Relaxed structures: Ge3SeTe2

Biaxial strain was applied to Ge3SeTe2 in the (100) plane. Positive strain is tensile. Indices refer to the conventional cell of the ordered crystal (Pmmn). On the tetragonal axes of the simpler crystal in which Se and Te aren't told apart, (100) is of the type {100}. The atoms and the rest of the lattice relaxed, so that the only stress is the imposed one.

Ge3SeTe2 (Pmmn), unstable to distortion according to a learned potential, relaxed in HSE06 (VASP):
{"group": "Pmmn", "origin": 2, "cell": {"a": 4.148, "b": 12.422, "c": 6.024}, "sites": [["Ge", "2a", 0.25, 0.25, 0.2003], ["Ge", "4e", 0.25, 0.5894, 0.2176], ["Se", "2a", 0.25, 0.25, 0.7825], ["Te", "4e", 0.25, 0.5776, 0.7489]]}

Ge3SeTe2 (Pmmn), -1% biaxial strain in the (100) plane, relaxed in HSE06 (VASP):
{"group": "Pmmn", "origin": 2, "cell": {"a": 4.164, "b": 12.295, "c": 5.952}, "sites": [["Ge", "2a", 0.25, 0.25, 0.2021], ["Ge", "4e", 0.25, 0.5896, 0.2249], ["Se", "2a", 0.25, 0.25, 0.7783], ["Te", "4e", 0.25, 0.5778, 0.7478]]}

Ge3SeTe2 (Pmmn), -1% biaxial strain in the (100) plane, relaxed in PBEsol (GPAW):
{"group": "Pmmn", "origin": 2, "cell": {"a": 4.112, "b": 12.131, "c": 5.786}, "sites": [["Ge", "2a", 0.25, 0.25, 0.2171], ["Ge", "4e", 0.25, 0.5929, 0.2476], ["Se", "2a", 0.25, 0.25, 0.7594], ["Te", "4e", 0.25, 0.5791, 0.7483]]}

Ge3SeTe2 (Pmmn), -1% biaxial strain in the (100) plane, relaxed in r2SCAN (VASP):
{"group": "Pmmn", "origin": 2, "cell": {"a": 4.172, "b": 12.312, "c": 5.933}, "sites": [["Ge", "2a", 0.25, 0.25, 0.2001], ["Ge", "4e", 0.25, 0.5898, 0.2392], ["Se", "2a", 0.25, 0.25, 0.7711], ["Te", "4e", 0.25, 0.5794, 0.7483]]}

Ge3SeTe2 (Pmmn), +1% biaxial strain in the (100) plane, relaxed in HSE06 (VASP):
{"group": "Pmmn", "origin": 2, "cell": {"a": 4.135, "b": 12.543, "c": 6.073}, "sites": [["Ge", "2a", 0.25, 0.25, 0.1986], ["Ge", "4e", 0.25, 0.5891, 0.2122], ["Se", "2a", 0.25, 0.25, 0.7866], ["Te", "4e", 0.25, 0.5774, 0.7495]]}

Ge3SeTe2 (Pmmn), +1% biaxial strain in the (100) plane, relaxed in PBEsol (GPAW):
{"group": "Pmmn", "origin": 2, "cell": {"a": 4.073, "b": 12.376, "c": 5.903}, "sites": [["Ge", "2a", 0.25, 0.25, 0.2077], ["Ge", "4e", 0.25, 0.5918, 0.2426], ["Se", "2a", 0.25, 0.25, 0.7653], ["Te", "4e", 0.25, 0.5793, 0.7476]]}

Ge3SeTe2 (Pmmn), +1% biaxial strain in the (100) plane, relaxed in r2SCAN (VASP):
{"group": "Pmmn", "origin": 2, "cell": {"a": 4.144, "b": 12.561, "c": 6.052}, "sites": [["Ge", "2a", 0.25, 0.25, 0.1966], ["Ge", "4e", 0.25, 0.5893, 0.2182], ["Se", "2a", 0.25, 0.25, 0.7803], ["Te", "4e", 0.25, 0.5788, 0.75]]}

Ge3SeTe2 (Pmmn), +2% biaxial strain in the (100) plane, relaxed in HSE06 (VASP):
{"group": "Pmmn", "origin": 2, "cell": {"a": 4.122, "b": 12.668, "c": 6.133}, "sites": [["Ge", "2a", 0.25, 0.25, 0.1962], ["Ge", "4e", 0.25, 0.589, 0.2066], ["Se", "2a", 0.25, 0.25, 0.7901], ["Te", "4e", 0.25, 0.5772, 0.7512]]}

Ge3SeTe2 (Pmmn), +2% biaxial strain in the (100) plane, relaxed in PBEsol (GPAW):
{"group": "Pmmn", "origin": 2, "cell": {"a": 4.054, "b": 12.499, "c": 5.962}, "sites": [["Ge", "2a", 0.25, 0.25, 0.2039], ["Ge", "4e", 0.25, 0.5912, 0.2374], ["Se", "2a", 0.25, 0.25, 0.7687], ["Te", "4e", 0.25, 0.5793, 0.7476]]}

Ge3SeTe2 (Pmmn), +2% biaxial strain in the (100) plane, relaxed in r2SCAN (VASP):
{"group": "Pmmn", "origin": 2, "cell": {"a": 4.132, "b": 12.685, "c": 6.112}, "sites": [["Ge", "2a", 0.25, 0.25, 0.1952], ["Ge", "4e", 0.25, 0.5892, 0.21], ["Se", "2a", 0.25, 0.25, 0.7849], ["Te", "4e", 0.25, 0.5783, 0.7513]]}

Ge3SeTe2 (Pmmn), +2% biaxial strain in the (100) plane, other dimensions held, relaxed in HSE06 (VASP):
{"group": "Pmmn", "origin": 2, "cell": {"a": 4.148, "b": 12.668, "c": 6.133}, "sites": [["Ge", "2a", 0.25, 0.25, 0.1963], ["Ge", "4e", 0.25, 0.5888, 0.2066], ["Se", "2a", 0.25, 0.25, 0.7908], ["Te", "4e", 0.25, 0.577, 0.7516]]}

Ge3SeTe2 (Pmmn), +2% biaxial strain in the (100) plane, other dimensions held, relaxed in PBEsol (GPAW):
{"group": "Pmmn", "origin": 2, "cell": {"a": 4.092, "b": 12.499, "c": 5.962}, "sites": [["Ge", "2a", 0.25, 0.25, 0.2037], ["Ge", "4e", 0.25, 0.5911, 0.2367], ["Se", "2a", 0.25, 0.25, 0.7693], ["Te", "4e", 0.25, 0.5793, 0.7477]]}

Ge3SeTe2 (Pmmn), +2% biaxial strain in the (100) plane, other dimensions held, relaxed in r2SCAN (VASP):
{"group": "Pmmn", "origin": 2, "cell": {"a": 4.157, "b": 12.685, "c": 6.112}, "sites": [["Ge", "2a", 0.25, 0.25, 0.1949], ["Ge", "4e", 0.25, 0.589, 0.2099], ["Se", "2a", 0.25, 0.25, 0.7853], ["Te", "4e", 0.25, 0.5782, 0.7516]]}
